Relaxed structures: InAlPAs

Biaxial strain was applied to InAlPAs in the (0001) plane. Positive strain is tensile. Indices refer to the conventional cell of the ordered crystal (R3m). The atoms and the rest of the lattice relaxed, so that the only stress is the imposed one.

InAlPAs (R3m), +1% biaxial strain in the (0001) plane, relaxed in PBEsol+D3(BJ) (GPAW):
{"group": "R3m", "cell": {"a": 4.093, "c": 19.658}, "sites": [["Al", "3a", 0, 0, 0.4986], ["As", "3a", 0, 0, 0.8697], ["In", "3a", 0, 0, 0.0023], ["P", "3a", 0, 0, 0.3794]]}

InAlPAs (R3m), +2% biaxial strain in the (0001) plane, relaxed in r2SCAN (VASP):
{"group": "R3m", "cell": {"a": 4.178, "c": 19.815}, "sites": [["Al", "3a", 0, 0, 0.5015], ["As", "3a", 0, 0, 0.1308], ["In", "3a", 0, 0, 0.9972], ["P", "3a", 0, 0, 0.6205]]}

InAlPAs (R3m), +2% biaxial strain in the (0001) plane, relaxed in PBEsol (Quantum ESPRESSO):
{"group": "R3m", "cell": {"a": 4.169, "c": 19.733}, "sites": [["Al", "3a", 0, 0, 0.4986], ["As", "3a", 0, 0, 0.8693], ["In", "3a", 0, 0, 0.0029], ["P", "3a", 0, 0, 0.3792]]}

InAlPAs (R3m), +2% biaxial strain in the (0001) plane, relaxed in PBEsol+D3(BJ) (GPAW):
{"group": "R3m", "cell": {"a": 4.134, "c": 19.54}, "sites": [["Al", "3a", 0, 0, 0.4989], ["As", "3a", 0, 0, 0.8692], ["In", "3a", 0, 0, 0.0029], ["P", "3a", 0, 0, 0.379]]}

InAlPAs (R3m), +3% biaxial strain in the (0001) plane, relaxed in r2SCAN (VASP):
{"group": "R3m", "cell": {"a": 4.219, "c": 19.718}, "sites": [["Al", "3a", 0, 0, 0.5013], ["As", "3a", 0, 0, 0.1311], ["In", "3a", 0, 0, 0.9968], ["P", "3a", 0, 0, 0.6208]]}

InAlPAs (R3m), +3% biaxial strain in the (0001) plane, relaxed in PBEsol (Quantum ESPRESSO):
{"group": "R3m", "cell": {"a": 4.21, "c": 19.628}, "sites": [["Al", "3a", 0, 0, 0.5011], ["As", "3a", 0, 0, 0.1311], ["In", "3a", 0, 0, 0.9966], ["P", "3a", 0, 0, 0.6212]]}

InAlPAs (R3m), +3% biaxial strain in the (0001) plane, relaxed in PBEsol+D3(BJ) (GPAW):
{"group": "R3m", "cell": {"a": 4.174, "c": 19.427}, "sites": [["Al", "3a", 0, 0, 0.5008], ["As", "3a", 0, 0, 0.1312], ["In", "3a", 0, 0, 0.9966], ["P", "3a", 0, 0, 0.6214]]}

InAlPAs (R3m), +3% biaxial strain in the (0001) plane, other dimensions held, relaxed in r2SCAN (VASP):
{"group": "R3m", "cell": {"a": 4.219, "c": 20.02}, "sites": [["Al", "3a", 0, 0, 0.5017], ["As", "3a", 0, 0, 0.1307], ["In", "3a", 0, 0, 0.9972], ["P", "3a", 0, 0, 0.6204]]}

InAlPAs (R3m), +3% biaxial strain in the (0001) plane, other dimensions held, relaxed in PBEsol (Quantum ESPRESSO):
{"group": "R3m", "cell": {"a": 4.21, "c": 19.957}, "sites": [["Al", "3a", 0, 0, 0.5017], ["As", "3a", 0, 0, 0.1306], ["In", "3a", 0, 0, 0.997], ["P", "3a", 0, 0, 0.6207]]}

InAlPAs (R3m), +3% biaxial strain in the (0001) plane, other dimensions held, relaxed in PBEsol+D3(BJ) (GPAW):
{"group": "R3m", "cell": {"a": 4.174, "c": 19.78}, "sites": [["Al", "3a", 0, 0, 0.5014], ["As", "3a", 0, 0, 0.1305], ["In", "3a", 0, 0, 0.9971], ["P", "3a", 0, 0, 0.6209]]}
